Relaxed structures: ZnAl2O4

In ZnAl2O4, one Zn atom in 8 was replaced by Rh or Re. All runs used one cell of 56 atoms, in which the atoms and the lattice relaxed.

Rh substituting for Zn in ZnAl2O4 (Fd-3m), 1 in 8, spin-polarized, relaxed in r2SCAN (VASP):
{"group": "P-43m", "cell": {"a": 8.112}, "sites": [["Al", "4e", 0.3756, 0.3756, 0.6244], ["Al", "12i", 0.1265, 0.1265, 0.6225], ["O", "4e", 0.1467, 0.1467, 0.8533], ["O", "4e", 0.3894, 0.3894, 0.3894], ["O", "12i", 0.1103, 0.1103, 0.3888], ["O", "12i", 0.1405, 0.3625, 0.6375], ["Rh", "1a", 0, 0, 0], ["Zn", "3c", 0, 0.5, 0.5], ["Zn", "4e", 0.25, 0.25, 0.25]]}

Rh substituting for Zn in ZnAl2O4 (Fd-3m), 1 in 8, spin-polarized, relaxed in PBEsol (VASP):
{"group": "P-43m", "cell": {"a": 8.125}, "sites": [["Al", "4e", 0.3755, 0.3755, 0.6245], ["Al", "12i", 0.1263, 0.1263, 0.6227], ["O", "4e", 0.1458, 0.1458, 0.8542], ["O", "4e", 0.389, 0.389, 0.389], ["O", "12i", 0.1106, 0.1106, 0.3887], ["O", "12i", 0.14, 0.3625, 0.6375], ["Rh", "1a", 0, 0, 0], ["Zn", "3c", 0, 0.5, 0.5], ["Zn", "4e", 0.2497, 0.2497, 0.2497]]}

Re substituting for Zn in ZnAl2O4 (Fd-3m), 1 in 8, spin-polarized, relaxed in r2SCAN (VASP) (doubtful: a missing or small moment may come from starting with too little spin, or none):
{"group": "P-43m", "cell": {"a": 8.116}, "sites": [["Al", "4e", 0.3756, 0.3756, 0.6244], ["Al", "12i", 0.1264, 0.1264, 0.6223], ["O", "4e", 0.1463, 0.1463, 0.8537], ["O", "4e", 0.3893, 0.3893, 0.3893], ["O", "12i", 0.1103, 0.1103, 0.3891], ["O", "12i", 0.1404, 0.3622, 0.6378], ["Re", "1a", 0, 0, 0], ["Zn", "3c", 0, 0.5, 0.5], ["Zn", "4e", 0.2499, 0.2499, 0.2499]]}

Re substituting for Zn in ZnAl2O4 (Fd-3m), 1 in 8, spin-polarized, relaxed in PBEsol (VASP) (doubtful: a missing or small moment may come from starting with too little spin, or none):
{"group": "P-43m", "cell": {"a": 8.129}, "sites": [["Al", "4e", 0.3755, 0.3755, 0.6245], ["Al", "12i", 0.1261, 0.1261, 0.6225], ["O", "4e", 0.1453, 0.1453, 0.8547], ["O", "4e", 0.389, 0.389, 0.389], ["O", "12i", 0.1105, 0.1105, 0.3889], ["O", "12i", 0.1399, 0.3621, 0.6379], ["Re", "1a", 0, 0, 0], ["Zn", "3c", 0, 0.5, 0.5], ["Zn", "4e", 0.2497, 0.2497, 0.2497]]}
